In2B2P3As (P-4m2)

This crystal was derived from In2Ga2P3As (P-4m2; itself made from GaP by substitution) by replacing Ga by B.

The geometry is from r2SCAN (our DFT code, 500 eV cutoff) under symmetry constraints. Values from PBEsol (our DFT code), the machine-learned potential PET-OMAD-S and the hybrid HSE06 (our DFT code) follow a separate relaxation.

Computing times, on virtual CPUs of a shared AMD EPYC server
Method | k-points | One run
r2SCAN (our DFT code) | 9×9×3 | 67 s on 1 CPU
r2SCAN (VASP) | 9×9×3 | not given
PBEsol (our DFT code) | 9×9×3 | 27 s on 1 CPU
TPSS (VASP) | 9×9×3 | not given
OFR2 (VASP) | 9×9×3 | not given
HSE06 (our DFT code) | 9×9×3 | 1.9 min on 4 CPUs
HSE12s (our DFT code) | 9×9×3 | 94 s on 4 CPUs
PET-OMAD-S | n/a | under 1 s on 1 CPU
One run is the wall time to compute the 8-atom cell from scratch, at fixed geometry with those k-points, plus any analysis of its bands, orbitals and charges, which differs between methods.

A machine-learned potential finds that this structure, once disturbed, distorts and gains at least 176 meV per atom. The formation energy's elemental references include orthorhombic P. The hardness isn't simulated, but is estimated as 0.151 times the shear modulus, by Teter's empirical rule. In tests on known covalent crystals, that was typically within 20% of the measured hardness, and at times 50% off. It leaves out the hardening of real samples by alloying, dopants and other defects. HSE06 tends to make a metal's bands too wide and its moments too large, so a GGA is often nearer to measurement. The density of states is a broadened average over interpolated bands, and can be 20% or more from the value at the Fermi level itself.

The crystal is tetragonal (P-4m2). Its primitive cell in extended XYZ format, in Å:
8
Lattice="3.6225 0 0 0 3.6225 0 0 0 11.1991" pbc="T T T"
P 0 0 2.112
P 1.811 1.811 0
P 0 0 9.087
B 1.811 0 1.068
B 0 1.811 10.131
As 1.811 1.811 5.6
In 1.811 0 7.374
In 0 1.811 3.825

At 0 K, r2SCAN finds no imaginary vibration at the zone centre.

Property | r2SCAN | PBEsol | PET-OMAD-S | HSE06
Formation energy (eV/atom) | −0.002 | 0.076 | 0.045 | 0.027
Volume per atom (Å³) | 18.37 | 18.02 | 17.97 | 18.25
Bulk modulus (GPa) | n/a | 96 | 96 | 100
Vickers hardness estimate (GPa) | n/a | 4.2 | 3.7 | 7.4
Density of states at E_F (states/eV per atom) | 0.09 | 0.15 | n/a | n/a
Shear modulus (GPa) | n/a | 28 | 25 | 49
Debye temperature from elasticity (K) | n/a | 306 | 289 | 403

It has no band gap in r2SCAN.